Computed properties of Au3PO4 (P-43m)

Au3PO4 was modelled from Cu3PO4 (P-43m) by replacing Cu by Au.

Structure relaxed by r2SCAN in the program VASP. Also run on that structure: LAK (VASP). Relaxed separately: PBEsol (VASP) and the machine-learned potential MACE-MPA-0.

Computing times, on virtual CPUs of a shared Intel Xeon server
Method | k-points | One run
r2SCAN (VASP) | 7×7×7 | 2.2 min on 1 CPU
PBEsol (VASP) | 7×7×7 | 34 s on 1 CPU
LAK (VASP) | 7×7×7 | 4 min on 1 CPU
MS0 (VASP) | 7×7×7 | 2.6 min on 1 CPU
HSE06 (VASP) | 4×4×4 | 4 min on 12 CPUs
MACE-MPA-0 | n/a | under 1 s on 1 CPU
One run is the wall time to compute the 8-atom cell from scratch, at fixed geometry with those k-points, plus any analysis of its bands, orbitals and charges, which differs between methods.

A machine-learned potential finds that this structure, once disturbed, distorts and gains at least 224 meV per atom. The formation energy's elemental references include orthorhombic P. Optical values are for the mean permittivity over polarisations, from direct transitions, broadened by 0.1 eV or more, and lack excitons, local fields and phonons. They have a k-mesh of their own (18×18×18), which can leave them a few per cent off. Free electrons have Gaussian fillings of 0.2 eV here, and an assumed damping of 0.1 eV. In tests on transparent crystals, the index at 589 nm was typically 11% too high in PBEsol and 6% too high in r2SCAN. In tests on known metals, the reflectance of orange or red light was typically 5 points off, but up to 30 in coloured ones such as copper and gold. In tests on known crystals, the index and extinction at 193 nm were typically 0.1 off, and at times 0.6. The density of states is a broadened average over interpolated bands, and can be 20% or more from the value at the Fermi level itself.

The crystal is cubic, P-43m (No. 215), with a = 4.900 Å. Its sites are O 4e (0.182, 0.182, 0.182); P 1a (0, 0, 0); Au 3c (0, 1/2, 1/2).

Property | r2SCAN | PBEsol | MACE-MPA-0 | LAK
Formation energy (eV/atom) | −0.667 | −0.537 | −0.703 | n/a
Volume per atom (Å³) | 14.70 | 14.37 | 15.04 | n/a
Reflectance at 589 nm (%) | 11.8 | 14.4 | n/a | 11.6
Refractive index at 589 nm | 1.83 | 1.87 | n/a | 1.87
Extinction coefficient at 193 nm | 0.76 | 1.11 | n/a | 0.66
Density of states at E_F (states/eV per atom) | 0.24 | 0.29 | n/a | 0.22
Highest phonon at Γ (cm⁻¹) | n/a | 902 | 844 | n/a

It has no band gap in r2SCAN, and the states at the Fermi level are mainly Au d and O p. In GPAW, PBEsol gives a formation energy of −0.493 eV/atom (while in VASP it gives −0.537 eV/atom). Local-orbital vdW-DF2 in the program SIESTA disagrees on the volume per atom, giving 16.57 Å³.

At 0 K, PBEsol finds it unstable, with imaginary vibration at the zone centre (down to 111i cm⁻¹).